Relaxed structures: In2Al2N3As

One point defect at a time was put into In2Al2N3As: Al vacancy (site 3 of 4); Al-on-In antisite (site 2 of 4). The perfect cell has 32 atoms. Its lattice was held, and the atoms relaxed.

In2Al2N3As (Pm), relaxed in r2SCAN:
{"group": "Pm", "cell": {"a": 6.065, "b": 3.437, "c": 11.725, "beta": 90.52}, "sites": [["Al", "1a", 0.6695, 0, 0.4864], ["Al", "1b", 0.1343, 0.5, 0.0487], ["Al", "1b", 0.83, 0.5, 0.274], ["Al", "1b", 0.8323, 0.5, 0.6933], ["As", "1a", 0.3184, 0, 0.9565], ["As", "1b", 0.8512, 0.5, 0.9068], ["In", "1a", 0.3348, 0, 0.2577], ["In", "1a", 0.338, 0, 0.7285], ["In", "1a", 0.6896, 0, 0.0423], ["In", "1b", 0.1696, 0.5, 0.4892], ["N", "1a", 0.3651, 0, 0.4413], ["N", "1a", 0.6923, 0, 0.6516], ["N", "1a", 0.6982, 0, 0.2269], ["N", "1b", 0.1238, 0.5, 0.2091], ["N", "1b", 0.1423, 0.5, 0.671], ["N", "1b", 0.8107, 0.5, 0.4366]]}

In2Al2N3As (Pm), relaxed in PBEsol:
{"group": "Pm", "cell": {"a": 6.019, "b": 3.41, "c": 11.823, "beta": 90.06}, "sites": [["Al", "1a", 0.1367, 0, 0.9468], ["Al", "1a", 0.8227, 0, 0.3097], ["Al", "1a", 0.8309, 0, 0.7251], ["Al", "1b", 0.6663, 0.5, 0.5144], ["As", "1a", 0.8669, 0, 0.0971], ["As", "1b", 0.3244, 0.5, 0.0447], ["In", "1a", 0.1662, 0, 0.51], ["In", "1b", 0.3321, 0.5, 0.2721], ["In", "1b", 0.3372, 0.5, 0.7405], ["In", "1b", 0.6978, 0.5, 0.9565], ["N", "1a", 0.128, 0, 0.7882], ["N", "1a", 0.1364, 0, 0.3292], ["N", "1a", 0.8088, 0, 0.5633], ["N", "1b", 0.3617, 0.5, 0.5591], ["N", "1b", 0.6841, 0.5, 0.3502], ["N", "1b", 0.6998, 0.5, 0.7729]]}

In2Al2N3As (Pm), relaxed in r2SCAN+D3(BJ)-ATM:
{"group": "Pm", "cell": {"a": 6.046, "b": 3.427, "c": 11.692, "beta": 90.54}, "sites": [["Al", "1a", 0.6696, 0, 0.4864], ["Al", "1b", 0.1335, 0.5, 0.0487], ["Al", "1b", 0.8298, 0.5, 0.2741], ["Al", "1b", 0.8324, 0.5, 0.6932], ["As", "1a", 0.3181, 0, 0.9564], ["As", "1b", 0.8507, 0.5, 0.9062], ["In", "1a", 0.3347, 0, 0.2575], ["In", "1a", 0.339, 0, 0.7288], ["In", "1a", 0.6898, 0, 0.0423], ["In", "1b", 0.1698, 0.5, 0.4892], ["N", "1a", 0.3652, 0, 0.4412], ["N", "1a", 0.6922, 0, 0.6517], ["N", "1a", 0.6982, 0, 0.2271], ["N", "1b", 0.1235, 0.5, 0.2092], ["N", "1b", 0.1428, 0.5, 0.6712], ["N", "1b", 0.8108, 0.5, 0.4368]]}

A neutral Al vacancy (site 3 of 4) in In2Al2N3As (Pm), 32-atom cell, relaxed in r2SCAN:
31
Lattice="0 -6.8734 0 6.0651 -3.4367 0.029 0.0507 3.4367 11.7248" pbc="T T T"
In 1.875 -1.72 0.647
Al 5.238 -6.861 0.721
In 1.829 -5.157 0.661
Al 5.238 -3.453 0.721
N 5.318 -6.866 2.563
N 5.318 -3.448 2.563
N 1.815 -5.157 2.789
N 1.85 -1.72 2.788
In 4.059 -1.72 3.074
In 4.003 -5.157 3.209
Al 1.035 -3.463 3.453
Al 1.035 0.023 3.453
N 3.867 -1.72 5.16
N 3.859 -5.157 5.258
N 1.037 -3.29 5.319
N 1.037 -0.15 5.319
Al 2.035 -1.72 5.629
In 4.955 -6.841 5.718
In 4.955 -3.472 5.718
Al 1.177 -3.538 7.382
Al 1.177 0.098 7.382
N 2.035 -1.72 7.555
N 5.328 -6.896 7.855
N 1.983 -5.157 7.89
N 5.328 -3.417 7.855
In 4.078 -5.157 8.272
In 4.101 -1.72 8.37
As 0.912 -3.447 10.662
As 0.912 0.007 10.662
As 4.222 -5.157 11.14
As 4.157 -1.72 11.164

A neutral Al vacancy (site 3 of 4) in In2Al2N3As (Pm), 32-atom cell, relaxed in PBEsol:
31
Lattice="0 -6.8192 0 6.0188 -3.4096 -0.0016 -0.0095 3.4096 11.8226" pbc="T T T"
In 1.759 -5.116 0.645
Al 5.197 -6.803 0.702
Al 5.197 -3.429 0.702
In 1.841 -1.706 0.688
N 5.259 -6.81 2.553
N 5.259 -3.422 2.553
N 1.784 -5.116 2.78
N 1.818 -1.706 2.828
In 4.019 -1.706 3.093
In 3.962 -5.116 3.202
Al 1.007 -3.443 3.484
Al 1.007 0.03 3.484
N 3.829 -1.706 5.181
N 3.745 -5.116 5.251
N 1.001 -3.282 5.363
N 1.001 -0.13 5.363
Al 2 -1.706 5.652
In 4.879 -6.765 5.754
In 4.879 -3.467 5.754
Al 1.163 -3.512 7.433
Al 1.163 0.099 7.433
N 2.011 -1.706 7.593
N 5.275 -6.838 7.898
N 5.275 -3.394 7.898
N 1.967 -5.116 7.973
In 4.045 -5.116 8.371
In 4.052 -1.706 8.414
As 0.828 -3.473 10.714
As 0.828 0.06 10.714
As 4.092 -5.116 11.21
As 4.022 -1.706 11.209

A neutral Al vacancy (site 3 of 4) in In2Al2N3As (Pm), 32-atom cell, relaxed in r2SCAN+D3(BJ)-ATM:
31
Lattice="0 -6.8532 0 6.0458 -3.4266 0.03 0.0525 3.4266 11.6919" pbc="T T T"
In 1.867 -1.715 0.643
Al 5.228 -6.841 0.713
In 1.818 -5.141 0.653
Al 5.228 -3.442 0.713
N 5.304 -6.844 2.552
N 5.304 -3.439 2.552
N 1.809 -5.141 2.777
N 1.844 -1.715 2.78
In 4.048 -1.715 3.063
In 3.991 -5.141 3.196
Al 1.033 -3.453 3.442
Al 1.033 0.024 3.442
N 3.855 -1.715 5.146
N 3.835 -5.141 5.244
N 1.035 -3.284 5.307
N 1.035 -0.146 5.307
Al 2.029 -1.715 5.615
In 4.936 -6.819 5.708
In 4.936 -3.464 5.708
Al 1.175 -3.528 7.366
Al 1.175 0.098 7.366
N 2.029 -1.715 7.54
N 5.313 -6.876 7.841
N 5.313 -3.406 7.841
N 1.981 -5.141 7.877
In 4.07 -5.141 8.269
In 4.086 -1.715 8.357
As 0.915 -3.441 10.615
As 0.915 0.011 10.615
As 4.208 -5.141 11.108
As 4.144 -1.715 11.13

A neutral Al-on-In antisite (site 2 of 4) in In2Al2N3As (Pm), 32-atom cell, relaxed in r2SCAN:
32
Lattice="0 -6.8734 0 6.0651 -3.4367 0.029 0.0507 3.4367 11.7248" pbc="T T T"
In 1.926 -5.155 0.538
In 1.852 -1.718 0.477
Al 5.212 -6.801 0.663
Al 5.212 -3.509 0.663
N 5.21 -6.716 2.567
N 5.21 -3.594 2.567
N 2.005 -5.155 2.711
N 1.834 -1.718 2.655
In 4.027 -1.718 3.032
Al 4.075 -5.155 3.137
Al 1.05 -3.411 3.218
Al 1.05 -0.026 3.218
N 3.885 -5.155 5.013
N 1.178 -3.434 5.114
N 1.178 -0.003 5.114
N 3.88 -1.718 5.193
In 5.061 -6.854 5.721
Al 2.053 -5.155 5.659
In 5.061 -3.456 5.721
Al 2.037 -1.718 5.704
N 1.93 -5.155 7.612
N 1.911 -1.718 7.639
N 5.25 -6.86 7.862
N 5.25 -3.45 7.862
Al 1.069 -3.444 8.113
Al 1.069 0.007 8.113
In 4.064 -1.718 8.492
In 4.08 -5.155 8.614
As 0.905 -3.398 10.659
As 0.905 -0.038 10.659
As 4.171 -1.718 11.157
As 4.203 -5.155 11.338

A neutral Al-on-In antisite (site 2 of 4) in In2Al2N3As (Pm), 32-atom cell, relaxed in PBEsol:
32
Lattice="0 -6.8192 0 6.0188 -3.4096 -0.0016 -0.0095 3.4096 11.8226" pbc="T T T"
In 1.804 -1.705 0.48
In 1.847 -5.114 0.558
Al 5.173 -6.749 0.706
Al 5.173 -3.48 0.706
N 5.136 -6.665 2.601
N 5.136 -3.564 2.601
N 1.974 -5.114 2.741
N 1.803 -1.705 2.667
In 3.975 -1.705 3.059
Al 4.008 -5.114 3.161
Al 1.018 -3.389 3.247
Al 1.018 -0.021 3.247
N 3.84 -5.114 5.042
N 1.148 -3.405 5.151
N 3.842 -1.705 5.21
N 1.148 -0.004 5.151
Al 2.022 -5.114 5.685
Al 2.008 -1.705 5.729
In 5.008 -6.799 5.754
In 5.008 -3.43 5.754
N 1.919 -5.114 7.636
N 1.902 -1.705 7.666
N 5.199 -6.807 7.899
N 5.199 -3.422 7.899
Al 1.073 -3.417 8.132
Al 1.073 0.008 8.132
In 4.021 -1.705 8.544
In 4.025 -5.114 8.644
As 0.752 -3.37 10.684
As 0.752 -0.04 10.684
As 4.05 -1.705 11.237
As 4.104 -5.114 11.379

A neutral Al-on-In antisite (site 2 of 4) in In2Al2N3As (Pm), 32-atom cell, relaxed in r2SCAN+D3(BJ)-ATM:
32
Lattice="0 -6.8532 0 6.0458 -3.4266 0.03 0.0525 3.4266 11.6919" pbc="T T T"
In 1.918 -5.14 0.538
In 1.844 -1.713 0.476
Al 5.2 -6.78 0.663
Al 5.2 -3.5 0.663
N 5.196 -6.696 2.562
N 5.196 -3.584 2.562
N 1.829 -1.713 2.649
N 2 -5.14 2.706
In 4.016 -1.713 3.021
Al 4.062 -5.14 3.127
Al 1.047 -3.402 3.209
Al 1.047 -0.025 3.209
N 3.872 -5.14 5
N 1.174 -3.424 5.103
N 1.174 -0.003 5.103
N 3.869 -1.713 5.177
Al 2.047 -5.14 5.644
In 5.045 -6.833 5.707
In 5.045 -3.447 5.707
Al 2.031 -1.713 5.687
N 1.928 -5.14 7.593
N 1.907 -1.713 7.618
N 5.232 -6.839 7.844
N 5.232 -3.44 7.844
Al 1.068 -3.434 8.089
Al 1.068 0.007 8.089
In 4.048 -1.713 8.471
In 4.063 -5.14 8.594
As 0.905 -3.388 10.621
As 0.905 -0.039 10.621
As 4.161 -1.713 11.125
As 4.193 -5.14 11.307
